Monoclinic AgSbTe from first principles

The starting structure is a calculated one from the Alexandria database (agm003602423).

The geometry is from r2SCAN (our DFT code, 500 eV cutoff) under symmetry constraints. Values from PBEsol (our DFT code), r2SCAN+D4+SOC (our DFT code) and the machine-learned potential PET-OMat-S follow a separate relaxation.

Computing times, on virtual CPUs of a shared AMD EPYC server
Method | k-points | One run
r2SCAN (our DFT code) | 10×10×4 | 1.7 min on 1 CPU
r2SCAN (VASP) | 10×10×4 | not given
PBEsol (our DFT code) | 10×10×4 | 56 s on 1 CPU
r2SCAN+D4+SOC (our DFT code) | 10×10×4 | 56 s on 4 CPUs
HSE06 (our DFT code) | 10×10×4 | 49 s on 12 CPUs
PET-OMat-S | n/a | under 1 s on 1 CPU
One run is the wall time to compute the 6-atom cell from scratch, at fixed geometry with those k-points, plus any analysis of its bands, orbitals and charges, which differs between methods.

The density of states is a broadened average over interpolated bands, and can be 20% or more from the value at the Fermi level itself.

Property | r2SCAN | PBEsol | r2SCAN+D4+SOC | PET-OMat-S
Formation energy (eV/atom) | −0.040 | −0.002 | −0.028 | −0.047
Volume per atom (Å³) | 29.02 | 26.70 | 28.17 | 29.51
Bulk modulus (GPa) | n/a | 40 | n/a | 28
Density of states at E_F (states/eV per atom) | 0.21 | 0.28 | 0.21 | n/a
Shear modulus (GPa) | n/a | 14 | n/a | 13
Debye temperature from elasticity (K) | n/a | 154 | n/a | 150
Highest phonon at Γ (cm⁻¹) | 175 | 185 | n/a | 161

It has no band gap in r2SCAN, and the states at the Fermi level are mainly Te p and Sb p.

At 0 K, r2SCAN finds no imaginary vibration at the zone centre.

The crystal is monoclinic (C2/m). Its primitive cell in extended XYZ format, in Å:
6
Lattice="4.0168 -2.2997 -0.0083 4.0168 2.2997 -0.0083 -0.0722 0 9.426" pbc="T T T"
Ag 1.53 0 0.598
Ag 6.432 0 8.812
Sb 1.397 0 5.453
Sb 6.565 0 3.957
Te 3.326 0 7.591
Te 4.636 0 1.818